Crystal record: TaW3Mo4 (P2/m)

TaW3Mo4 was modelled from TaNb3Mo4 (P2/m; itself made from NbMo by substitution) by replacing Nb by W.

The geometry is from r2SCAN (500 eV cutoff) under symmetry constraints. Values from the hybrid HSE06 and the machine-learned potential PET-OMat-S follow a separate relaxation.

Computing times, on virtual CPUs of a shared Intel Xeon server
Method | k-points | One run
r2SCAN | 15×5×8 | 1.7 min on 2 CPUs
HSE06 | 12×4×7 | 73 s on 8 CPUs
PET-OMat-S | n/a | under 1 s on 1 CPU
One run is the wall time to compute the 8-atom cell from scratch, at fixed geometry with those k-points, plus any analysis of its bands, orbitals and charges, which differs between methods.

HSE06 tends to make a metal's bands too wide and its moments too large, so a GGA is often nearer to measurement. The density of states is a broadened average over interpolated bands, and can be 20% or more from the value at the Fermi level itself.

The crystal is monoclinic, P2/m (No. 10), with a = 2.754 Å, b = 8.962 Å, c = 5.262 Å, β = 100.0°. Its sites are W 1d (1/2, 0, 0), 1e (1/2, 1/2, 0), 1c (0, 0, 1/2); Mo 4o (0.252, 0.247, 0.249); Ta 1f (0, 1/2, 1/2).

Formation energy (eV/atom): r2SCAN gives −0.050, HSE06 gives −0.056, PET-OMat-S gives −0.053
Volume per atom (Å³): r2SCAN gives 15.99, HSE06 gives 15.83, PET-OMat-S gives 16.20
Bulk modulus (GPa): r2SCAN gives 281, PET-OMat-S gives 261
Density of states within 0.4 eV of E_F (states/eV per atom): r2SCAN gives 0.46, HSE06 gives 0.36
Shear modulus (GPa): r2SCAN gives 133, PET-OMat-S gives 115
Debye temperature from elasticity (K): r2SCAN gives 400, PET-OMat-S gives 374

It has no band gap in r2SCAN, and the states at the Fermi level are mainly Mo d and W d. It has none in HSE06 either.

At 0 K, PBEsol in a DFT program finds no imaginary vibration at the zone centre.